Relaxed structures: TaSiC2

In TaSiC2, every C atom was replaced by B or Ge. Each began in the structure of TaSiC2, and the atoms and the lattice relaxed within its symmetry.

TaSiB2 (R-3m), held on the lattice of TaSiC2, relaxed in PBEsol:
{"group": "R-3m", "cell": {"a": 2.974, "c": 15.166}, "sites": [["B", "6c", 0, 0, 0.2581], ["Si", "3a", 0, 0, 0], ["Ta", "3b", 0, 0, 0.5]]}
